Relaxed structures: MgSnSb2

In MgSnSb2, every Sn atom was replaced by Si or Ge. Each began in the structure of MgSnSb2, and the atoms and the lattice relaxed within its symmetry.

MgSiSb2 (R3m), relaxed in PBEsol (Quantum ESPRESSO):
{"group": "R3m", "cell": {"a": 4.369, "c": 22.045}, "sites": [["Mg", "3a", 0, 0, 0.3716], ["Sb", "3a", 0, 0, 0.502], ["Sb", "3a", 0, 0, 0.9949], ["Si", "3a", 0, 0, 0.8815]]}

MgGeSb2 (R3m), relaxed in PBEsol (Quantum ESPRESSO):
{"group": "R3m", "cell": {"a": 4.452, "c": 22.052}, "sites": [["Ge", "3a", 0, 0, 0.8812], ["Mg", "3a", 0, 0, 0.3701], ["Sb", "3a", 0, 0, 0.5003], ["Sb", "3a", 0, 0, 0.9984]]}

MgGeSb2 (R3m), held on the lattice of MgSnSb2, relaxed in PBEsol (Quantum ESPRESSO):
{"group": "R3m", "cell": {"a": 4.624, "c": 22.121}, "sites": [["Ge", "3a", 0, 0, 0.8811], ["Mg", "3a", 0, 0, 0.3678], ["Sb", "3a", 0, 0, 0.5013], ["Sb", "3a", 0, 0, 0.9998]]}
